HfTa2NbC3 (R3m)

This crystal was derived from ZrTa2NbC3 (R3m; itself made from Nb4C3 by substitution) by replacing Zr by Hf.

VASP relaxed the cell in PBEsol, with PBE PAW potentials (C, Nb_sv, Hf_pv, Ta_pv), a 520 eV cutoff, Gaussian smearing of 0.1 eV. A copy was also relaxed with the machine-learned potential MACE-MPA-0.

Computing times, on virtual CPUs of a shared server
Method | k-points | One run
PBEsol (VASP) | 14×14×14 | 2.3 min on 4 CPUs
LAK (VASP) | 14×14×14 | 4.1 min on 6 CPUs
MACE-MPA-0 | n/a | under 1 s on 1 CPU
One run is the wall time to compute the 7-atom cell from scratch, at fixed geometry with those k-points, plus any analysis of its bands, orbitals and charges, which differs between methods.

A machine-learned potential finds that this structure, once disturbed, distorts and gains at least 49 meV per atom. The density of states is a broadened average over interpolated bands, and can be 20% or more from the value at the Fermi level itself. The formation energy's elemental references include diamond-cubic C.

{"space_group": "R3m (No. 160, hexagonal axes)", "abc_angstrom": [3.148, 3.148, 30.594], "angles": [90, 90, 120], "sites": [["C", "3a", 0, 0, 0.2455], ["C", "3a", 0, 0, 0.0022], ["C", "3a", 0, 0, 0.7527], ["Hf", "3a", 0, 0, 0.6241], ["Nb", "3a", 0, 0, 0.1244], ["Ta", "3a", 0, 0, 0.3772], ["Ta", "3a", 0, 0, 0.8738]]}

Property | PBEsol | MACE-MPA-0
Formation energy (eV/atom) | −0.729 | −0.711
Volume per atom (Å³) | 12.50 | 12.72
Density of states at E_F (states/eV per atom) | 0.58 | n/a

It has no band gap in PBEsol, and the states at the Fermi level are mainly Ta d and Nb d.

At 0 K, MACE-MPA-0 finds it unstable against strain.